Relaxed structures: WMoSi4

Biaxial strain was applied to WMoSi4 in the (001) plane. Positive strain is tensile. Indices refer to the conventional cell of the ordered crystal (C2/m). On the tetragonal axes of the simpler crystal in which Mo and W aren't told apart, (001) is of the type {101}. The atoms and the rest of the lattice relaxed, so that the only stress is the imposed one.

WMoSi4 (C2/m), +0.75% biaxial strain in the (001) plane, relaxed in PBE (GPAW):
{"group": "C2/m", "cell": {"a": 8.577, "b": 3.25, "c": 6.439, "beta": 112.47}, "sites": [["Mo", "2c", 0, 0, 0.5], ["Si", "4i", 0.165, 0.5, 0.3331], ["Si", "4i", 0.1651, 0.5, 0.8323], ["W", "2a", 0, 0, 0]]}

WMoSi4 (C2/m), +1.5% biaxial strain in the (001) plane, relaxed in PBE (GPAW):
{"group": "C2/m", "cell": {"a": 8.641, "b": 3.274, "c": 6.427, "beta": 112.67}, "sites": [["Mo", "2c", 0, 0, 0.5], ["Si", "4i", 0.1648, 0.5, 0.3331], ["Si", "4i", 0.1649, 0.5, 0.8323], ["W", "2a", 0, 0, 0]]}

WMoSi4 (C2/m), +2.25% biaxial strain in the (001) plane, relaxed in PBE (GPAW):
{"group": "C2/m", "cell": {"a": 8.705, "b": 3.298, "c": 6.416, "beta": 112.87}, "sites": [["Mo", "2c", 0, 0, 0.5], ["Si", "4i", 0.1645, 0.5, 0.333], ["Si", "4i", 0.1646, 0.5, 0.8323], ["W", "2a", 0, 0, 0]]}

WMoSi4 (C2/m), +2.25% biaxial strain in the (001) plane, other dimensions held, relaxed in PBE (GPAW):
{"group": "C2/m", "cell": {"a": 8.705, "b": 3.298, "c": 6.472, "beta": 112.71}, "sites": [["Mo", "2c", 0, 0, 0.5], ["Si", "4i", 0.1643, 0.5, 0.3328], ["Si", "4i", 0.1645, 0.5, 0.8322], ["W", "2a", 0, 0, 0]]}
